Relaxed structures: In2GaBNP3

Biaxial strain was applied to In2GaBNP3 in the (010) plane. Positive strain is tensile. Indices refer to the conventional cell of the ordered crystal (P1). The atoms and the rest of the lattice relaxed, so that the only stress is the imposed one.

In2GaBNP3 (P1), relaxed in HSE06 (VASP):
8
Lattice="2.106 -4.8361 0.0004 2.2071 1.0193 -4.7008 1.8108 3.8276 4.7141" pbc="T T T"
P 3.328 -0.237 -2.736
B 4.456 -1.045 -1.26
P 3.184 -2.51 -0.68
P 4.205 0.344 0.255
In 1.876 1.059 1.332
In 2.778 4.185 2.496
N 1.61 2.425 3.151
Ga 2.712 1.558 4.561

In2GaBNP3 (P1), -2% biaxial strain in the (010) plane, relaxed in HSE06 (VASP):
8
Lattice="2.0637 -4.7383 0.0002 2.1868 1.009 -4.7816 1.7497 3.7395 4.7639" pbc="T T T"
P 3.275 -0.241 -2.791
B 4.367 -1.023 -1.298
P 3.126 -2.463 -0.691
P 4.126 0.332 0.231
In 1.833 1.041 1.344
In 4.759 -0.629 2.495
N 1.571 2.363 3.181
Ga 2.632 1.528 4.614

In2GaBNP3 (P1), -2% biaxial strain in the (010) plane, relaxed in PBEsol (VASP):
8
Lattice="2.0681 -4.7298 -0.0011 2.1936 1.0068 -4.7841 1.7274 3.7228 4.7519" pbc="T T T"
P 3.276 -0.251 -2.793
B 4.367 -1.03 -1.31
P 3.124 -2.455 -0.692
P 4.112 0.322 0.21
In 1.833 1.031 1.337
In 4.743 -0.633 2.477
N 1.553 2.351 3.177
Ga 2.613 1.518 4.604

In2GaBNP3 (P1), -2% biaxial strain in the (010) plane, relaxed in r2SCAN (VASP):
8
Lattice="2.0716 -4.7512 -0.0023 2.1959 1.0096 -4.797 1.7452 3.7473 4.7751" pbc="T T T"
P 3.286 -0.244 -2.809
B 4.374 -1.03 -1.307
P 3.133 -2.477 -0.697
P 4.128 0.337 0.228
In 1.84 1.044 1.346
In 2.698 4.117 2.494
N 1.564 2.368 3.195
Ga 2.639 1.526 4.627

In2GaBNP3 (P1), -1% biaxial strain in the (010) plane, relaxed in HSE06 (VASP):
8
Lattice="2.0848 -4.7867 0.0006 2.197 1.0145 -4.7394 1.7797 3.7826 4.7364" pbc="T T T"
P 3.302 -0.238 -2.763
B 4.411 -1.034 -1.279
P 3.155 -2.486 -0.686
P 4.165 0.338 0.243
In 1.855 1.05 1.337
In 2.736 4.146 2.494
N 1.59 2.393 3.164
Ga 2.672 1.542 4.585

In2GaBNP3 (P1), -1% biaxial strain in the (010) plane, relaxed in PBEsol (VASP):
8
Lattice="2.0892 -4.778 -0.0004 2.2032 1.0123 -4.7399 1.7578 3.7656 4.7225" pbc="T T T"
P 3.303 -0.248 -2.764
B 4.411 -1.04 -1.289
P 3.152 -2.476 -0.687
P 4.151 0.328 0.223
In 1.854 1.04 1.328
In 2.717 4.132 2.477
N 1.572 2.382 3.16
Ga 2.653 1.53 4.573

In2GaBNP3 (P1), -1% biaxial strain in the (010) plane, relaxed in r2SCAN (VASP):
8
Lattice="2.0927 -4.7996 -0.002 2.2065 1.0151 -4.7555 1.7749 3.7904 4.7478" pbc="T T T"
P 3.313 -0.241 -2.781
B 4.418 -1.04 -1.288
P 3.162 -2.499 -0.692
P 4.168 0.343 0.24
In 1.861 1.052 1.339
In 2.739 4.153 2.493
N 1.583 2.399 3.179
Ga 2.679 1.538 4.598

In2GaBNP3 (P1), +1% biaxial strain in the (010) plane, relaxed in HSE06 (VASP):
8
Lattice="2.1269 -4.8834 0.0006 2.2156 1.0235 -4.661 1.8416 3.8705 4.6915" pbc="T T T"
P 3.353 -0.237 -2.708
B 4.499 -1.056 -1.24
P 3.213 -2.533 -0.673
P 4.244 0.35 0.268
In 1.898 1.067 1.327
In 2.818 4.223 2.497
N 1.63 2.455 3.138
Ga 2.752 1.573 4.538

In2GaBNP3 (P1), +1% biaxial strain in the (010) plane, relaxed in PBEsol (VASP):
8
Lattice="2.1315 -4.8746 0.0002 2.2188 1.0206 -4.6534 1.8223 3.8538 4.6721" pbc="T T T"
P 3.354 -0.245 -2.703
B 4.497 -1.063 -1.246
P 3.21 -2.521 -0.674
P 4.231 0.34 0.251
In 1.897 1.058 1.317
In 2.801 4.208 2.481
N 1.613 2.444 3.13
Ga 2.735 1.56 4.519

In2GaBNP3 (P1), +1% biaxial strain in the (010) plane, relaxed in r2SCAN (VASP):
8
Lattice="2.135 -4.8966 -0.0018 2.2242 1.0241 -4.6745 1.8377 3.8785 4.7011" pbc="T T T"
P 3.364 -0.239 -2.725
B 4.506 -1.062 -1.249
P 3.219 -2.546 -0.678
P 4.249 0.355 0.266
In 1.905 1.069 1.329
In 2.821 4.231 2.497
N 1.623 2.461 3.15
Ga 2.759 1.57 4.548

In2GaBNP3 (P1), +2% biaxial strain in the (010) plane, relaxed in HSE06 (VASP):
8
Lattice="2.1479 -4.9317 0.0003 2.2238 1.0273 -4.6214 1.8736 3.9151 4.6709" pbc="T T T"
P 3.378 -0.237 -2.68
B 4.543 -1.067 -1.22
P 3.243 -2.558 -0.666
P 4.284 0.356 0.282
In 1.919 1.076 1.324
In 2.858 4.264 2.499
N 1.651 2.486 3.126
Ga 2.793 1.591 4.516

In2GaBNP3 (P1), +2% biaxial strain in the (010) plane, relaxed in PBEsol (VASP):
8
Lattice="2.1526 -4.9228 0.0002 2.2256 1.024 -4.6107 1.8556 3.8986 4.6498" pbc="T T T"
P 3.379 -0.246 -2.672
B 4.541 -1.075 -1.224
P 3.239 -2.544 -0.667
P 4.271 0.345 0.265
In 1.919 1.067 1.313
In 2.843 4.248 2.485
N 1.634 2.475 3.117
Ga 2.777 1.577 4.495

In2GaBNP3 (P1), +2% biaxial strain in the (010) plane, relaxed in r2SCAN (VASP):
8
Lattice="2.1561 -4.9451 -0.0021 2.2322 1.0278 -4.6349 1.8699 3.9233 4.6808" pbc="T T T"
P 3.389 -0.24 -2.697
B 4.55 -1.074 -1.228
P 3.249 -2.57 -0.671
P 4.29 0.36 0.28
In 1.927 1.078 1.326
In 2.862 4.271 2.499
N 1.643 2.492 3.138
Ga 2.8 1.588 4.528

In2GaBNP3 (P1), +2% biaxial strain in the (010) plane, other dimensions held, relaxed in HSE06 (VASP):
8
Lattice="2.148 -4.9317 0.0008 2.251 1.0398 -4.6995 1.8463 3.9026 4.7126" pbc="T T T"
P 3.394 -0.232 -2.735
B 4.552 -1.063 -1.26
P 3.247 -2.558 -0.686
P 4.284 0.354 0.26
In 1.909 1.073 1.326
In 2.842 4.258 2.5
N 1.632 2.479 3.154
Ga 2.767 1.581 4.557

In2GaBNP3 (P1), +2% biaxial strain in the (010) plane, other dimensions held, relaxed in PBEsol (VASP):
8
Lattice="2.1526 -4.9228 0.0001 2.2557 1.0371 -4.6962 1.8254 3.8855 4.6958" pbc="T T T"
P 3.396 -0.241 -2.732
B 4.55 -1.071 -1.268
P 3.244 -2.545 -0.689
P 4.27 0.343 0.241
In 1.909 1.065 1.317
In 2.824 4.241 2.484
N 1.613 2.468 3.149
Ga 2.749 1.568 4.541

In2GaBNP3 (P1), +2% biaxial strain in the (010) plane, other dimensions held, relaxed in r2SCAN (VASP):
8
Lattice="2.1561 -4.9451 -0.0017 2.2601 1.0404 -4.7146 1.842 3.9107 4.7234" pbc="T T T"
P 3.405 -0.235 -2.753
B 4.56 -1.07 -1.27
P 3.253 -2.571 -0.691
P 4.289 0.359 0.258
In 1.917 1.075 1.328
In 2.845 4.266 2.5
N 1.624 2.484 3.168
Ga 2.774 1.579 4.57
